Relaxed structures: Rh3Co4

Films of Rh3Co4 with (11-20) faces were cut to different thicknesses. Each has the bulk's composition, and bare surfaces. Indices refer to the conventional cell of the ordered crystal (R-3m). On the cubic axes of the simpler crystal in which Co and Rh aren't told apart, (11-20) is of the type {110}. The in-plane lattice was held at the bulk's, and all atoms relaxed.

Rh3Co4 (R-3m), spin-polarized, relaxed in r2SCAN:
{"group": "R-3m", "cell": {"a": 2.617, "c": 43.91}, "sites": [["Co", "6c", 0, 0, 0.1446], ["Co", "6c", 0, 0, 0.2851], ["Rh", "3a", 0, 0, 0], ["Rh", "6c", 0, 0, 0.4295]]}

Rh3Co4 (R-3m), spin-polarized, relaxed in PBEsol:
{"group": "R-3m", "cell": {"a": 2.591, "c": 43.448}, "sites": [["Co", "6c", 0, 0, 0.1449], ["Co", "6c", 0, 0, 0.2852], ["Rh", "3a", 0, 0, 0], ["Rh", "6c", 0, 0, 0.4294]]}

Rh3Co4 (R-3m), spin-polarized, relaxed in r2SCAN+rVV10:
{"group": "R-3m", "cell": {"a": 2.608, "c": 43.762}, "sites": [["Co", "6c", 0, 0, 0.1447], ["Co", "6c", 0, 0, 0.2851], ["Rh", "3a", 0, 0, 0], ["Rh", "6c", 0, 0, 0.4295]]}

The (11-20) surface of Rh3Co4 (R-3m), 3.9 Å film, spin-polarized, relaxed in r2SCAN:
21
Lattice="14.7128 0.0006 0 -0.4657 4.509 0 0 0 15.591" pbc="T T F"
Rh 10.474 0.317 6.499
Rh -0.233 2.255 6.495
Rh 3.773 4.193 6.499
Co 2.019 0.976 6.687
Co 8.153 1.565 6.691
Co 6.094 2.945 6.691
Co 12.228 3.534 6.687
Rh 0 0 7.795
Co 6.216 0.615 7.795
Co 12.485 1.301 7.795
Rh 4.058 1.961 7.795
Rh 10.189 2.549 7.795
Co 1.762 3.208 7.795
Co 8.032 3.895 7.795
Co 2.019 0.976 8.904
Co 8.153 1.565 8.9
Co 6.094 2.945 8.9
Co 12.228 3.534 8.904
Rh 10.474 0.317 9.092
Rh -0.233 2.255 9.096
Rh 3.773 4.193 9.092

The (11-20) surface of Rh3Co4 (R-3m), 3.9 Å film, spin-polarized, relaxed in PBEsol:
21
Lattice="14.5602 0 0 -0.4611 4.4641 0 0 0 15.591" pbc="T T F"
Rh 10.337 0.331 6.548
Rh 3.762 4.134 6.548
Rh -0.231 2.232 6.557
Co 2.004 0.963 6.684
Co 8.066 1.572 6.683
Co 6.033 2.892 6.683
Co 12.095 3.501 6.684
Rh 0 0 7.795
Co 6.218 0.665 7.795
Co 12.329 1.266 7.795
Rh 4.011 1.903 7.795
Rh 10.088 2.561 7.795
Co 1.77 3.198 7.795
Co 7.881 3.799 7.795
Co 2.004 0.963 8.907
Co 8.066 1.572 8.908
Co 6.033 2.892 8.908
Co 12.095 3.501 8.907
Rh 10.337 0.331 9.043
Rh -0.231 2.232 9.034
Rh 3.762 4.134 9.043

The (11-20) surface of Rh3Co4 (R-3m), 3.9 Å film, spin-polarized, relaxed in r2SCAN+rVV10:
21
Lattice="14.6646 0.0009 0 -0.4641 4.4934 0 0 0 15.591" pbc="T T F"
Rh 10.438 0.322 6.497
Rh -0.232 2.247 6.495
Rh 3.763 4.172 6.497
Co 2.012 0.969 6.684
Co 8.127 1.563 6.691
Co 6.074 2.931 6.691
Co 12.188 3.525 6.684
Rh 0 0 7.795
Co 6.195 0.608 7.795
Co 12.442 1.3 7.795
Rh 4.044 1.947 7.795
Rh 10.157 2.548 7.795
Co 1.759 3.195 7.795
Co 8.005 3.886 7.795
Co 2.012 0.969 8.907
Co 8.127 1.563 8.9
Co 6.074 2.931 8.9
Co 12.188 3.525 8.907
Rh 10.438 0.322 9.094
Rh -0.232 2.247 9.096
Rh 3.763 4.172 9.094

The (11-20) surface of Rh3Co4 (R-3m), 5.2 Å film, spin-polarized, relaxed in r2SCAN:
28
Lattice="14.7128 0.0006 0 -0.4657 4.509 0 0 0 16.8864" pbc="T T F"
Rh 10.431 0.345 6.492
Rh -0.233 2.255 6.483
Rh 3.816 4.165 6.492
Co 2.01 0.953 6.745
Co 12.237 3.557 6.745
Co 8.181 1.598 6.798
Co 6.066 2.912 6.798
Co 12.466 1.297 7.706
Rh 4.019 1.908 7.749
Rh 10.228 2.602 7.749
Co 1.781 3.213 7.706
Rh 0 0 7.763
Co 6.267 0.643 7.75
Co 7.98 3.867 7.75
Rh 10.461 0.347 9.137
Co 8.213 1.612 9.136
Rh -0.233 2.255 9.123
Co 6.034 2.897 9.136
Rh 3.786 4.163 9.137
Co 2.014 0.958 9.18
Co 12.233 3.551 9.18
Co 6.299 0.658 10.088
Co 12.47 1.302 10.142
Co 1.778 3.207 10.142
Co 7.948 3.852 10.088
Rh 0 0 10.403
Rh 4.049 1.91 10.395
Rh 10.198 2.599 10.395

The (11-20) surface of Rh3Co4 (R-3m), 5.2 Å film, spin-polarized, relaxed in PBEsol:
28
Lattice="14.5602 0 0 -0.4611 4.4641 0 0 0 16.8864" pbc="T T F"
Rh 10.335 0.341 6.51
Rh -0.231 2.232 6.508
Rh 3.764 4.123 6.51
Co 1.998 0.944 6.731
Co 12.101 3.52 6.731
Co 8.088 1.615 6.77
Co 6.011 2.85 6.77
Co 12.334 1.287 7.731
Co 1.766 3.177 7.731
Rh 0 0 7.767
Co 6.225 0.614 7.754
Rh 3.989 1.885 7.766
Rh 10.11 2.579 7.766
Co 7.874 3.85 7.754
Rh 10.341 0.347 9.12
Co 8.104 1.618 9.132
Rh -0.231 2.232 9.119
Co 5.995 2.846 9.132
Rh 3.758 4.117 9.12
Co 1.996 0.945 9.155
Co 12.103 3.519 9.155
Co 6.242 0.617 10.116
Co 7.857 3.847 10.116
Co 12.332 1.288 10.156
Co 1.767 3.176 10.156
Rh 0 0 10.379
Rh 3.994 1.891 10.376
Rh 10.105 2.573 10.376

The (11-20) surface of Rh3Co4 (R-3m), 5.2 Å film, spin-polarized, relaxed in r2SCAN+rVV10:
28
Lattice="14.6646 0.0009 0 -0.4641 4.4934 0 0 0 16.8864" pbc="T T F"
Rh 10.398 0.345 6.491
Rh -0.232 2.247 6.483
Rh 3.803 4.149 6.491
Co 2.005 0.949 6.744
Co 12.196 3.545 6.744
Co 8.154 1.595 6.795
Co 6.047 2.899 6.795
Co 12.425 1.294 7.71
Co 1.776 3.2 7.71
Rh 0 0 7.769
Co 6.248 0.636 7.755
Rh 4.007 1.901 7.755
Rh 10.193 2.594 7.755
Co 7.952 3.859 7.755
Rh 10.425 0.347 9.132
Co 8.184 1.612 9.132
Rh -0.232 2.247 9.118
Co 6.016 2.882 9.132
Rh 3.775 4.147 9.132
Co 2.008 0.954 9.176
Co 12.193 3.541 9.176
Co 6.279 0.652 10.091
Co 12.428 1.299 10.142
Co 1.773 3.196 10.142
Co 7.922 3.842 10.091
Rh 0 0 10.404
Rh 4.035 1.903 10.395
Rh 10.166 2.592 10.395

The (11-20) surface of Rh3Co4 (R-3m), 6.5 Å film, spin-polarized, relaxed in r2SCAN:
35
Lattice="14.7128 0.0006 0 -0.4657 4.509 0 0 0 18.1819" pbc="T T F"
Rh 10.429 0.336 6.52
Rh -0.233 2.255 6.513
Rh 3.818 4.174 6.52
Co 2.019 0.961 6.714
Co 12.229 3.549 6.714
Co 8.156 1.574 6.773
Co 6.091 2.936 6.773
Rh 0 0 7.729
Rh 4.04 1.917 7.715
Rh 10.208 2.592 7.715
Co 6.271 0.644 7.823
Co 12.466 1.301 7.78
Co 1.782 3.208 7.78
Co 7.976 3.866 7.823
Rh 10.462 0.338 9.091
Co 2.028 0.964 9.091
Co 8.164 1.614 9.091
Rh -0.233 2.255 9.091
Co 6.083 2.896 9.091
Co 12.219 3.546 9.091
Rh 3.785 4.171 9.091
Co 6.271 0.644 10.359
Co 12.466 1.301 10.402
Co 1.782 3.208 10.402
Co 7.976 3.866 10.359
Rh 0 0 10.453
Rh 4.04 1.917 10.466
Rh 10.208 2.592 10.466
Co 8.156 1.574 11.409
Co 6.091 2.936 11.409
Co 2.019 0.961 11.468
Co 12.229 3.549 11.468
Rh 10.429 0.336 11.662
Rh -0.233 2.255 11.669
Rh 3.818 4.174 11.662

The (11-20) surface of Rh3Co4 (R-3m), 6.5 Å film, spin-polarized, relaxed in PBEsol:
35
Lattice="14.5602 0 0 -0.4611 4.4641 0 0 0 18.1819" pbc="T T F"
Rh 10.331 0.325 6.54
Rh -0.231 2.232 6.531
Rh 3.768 4.139 6.54
Co 2.003 0.952 6.715
Co 12.096 3.512 6.715
Co 8.068 1.585 6.753
Co 6.031 2.879 6.753
Rh 0 0 7.738
Rh 4.001 1.904 7.739
Rh 10.098 2.56 7.739
Co 6.229 0.646 7.817
Co 12.333 1.278 7.79
Co 1.766 3.187 7.79
Co 7.871 3.818 7.817
Rh 10.35 0.334 9.091
Co 2 0.949 9.091
Co 8.072 1.587 9.091
Rh -0.231 2.232 9.091
Co 6.027 2.877 9.091
Co 12.099 3.515 9.091
Rh 3.749 4.13 9.091
Rh 0 0 10.443
Co 6.229 0.646 10.365
Co 12.333 1.278 10.392
Rh 4.001 1.904 10.443
Rh 10.098 2.56 10.443
Co 1.766 3.187 10.392
Co 7.871 3.818 10.365
Co 8.068 1.585 11.429
Co 6.031 2.879 11.429
Co 2.003 0.952 11.466
Co 12.096 3.512 11.466
Rh 10.331 0.325 11.642
Rh 3.768 4.139 11.642
Rh -0.231 2.232 11.651

The (11-20) surface of Rh3Co4 (R-3m), 6.5 Å film, spin-polarized, relaxed in r2SCAN+rVV10:
35
Lattice="14.6646 0.0009 0 -0.4641 4.4934 0 0 0 18.1819" pbc="T T F"
Rh 10.396 0.335 6.522
Rh -0.232 2.247 6.515
Rh 3.805 4.16 6.522
Co 2.013 0.957 6.714
Co 12.187 3.537 6.714
Co 8.127 1.569 6.772
Co 6.073 2.925 6.772
Rh 0 0 7.733
Rh 4.028 1.911 7.721
Rh 10.173 2.583 7.721
Co 6.251 0.641 7.828
Co 12.425 1.296 7.784
Co 1.776 3.198 7.784
Co 7.949 3.853 7.828
Rh 10.429 0.339 9.091
Co 2.019 0.96 9.091
Co 8.139 1.609 9.091
Rh -0.232 2.247 9.091
Co 6.062 2.886 9.091
Co 12.181 3.535 9.091
Rh 3.771 4.156 9.091
Rh 0 0 10.449
Co 6.251 0.641 10.354
Co 12.425 1.296 10.397
Co 1.776 3.198 10.397
Co 7.949 3.853 10.354
Rh 4.028 1.911 10.46
Rh 10.173 2.583 10.46
Co 8.127 1.569 11.41
Co 6.073 2.925 11.41
Co 2.013 0.957 11.468
Co 12.187 3.537 11.468
Rh 10.396 0.335 11.66
Rh -0.232 2.247 11.667
Rh 3.805 4.16 11.66
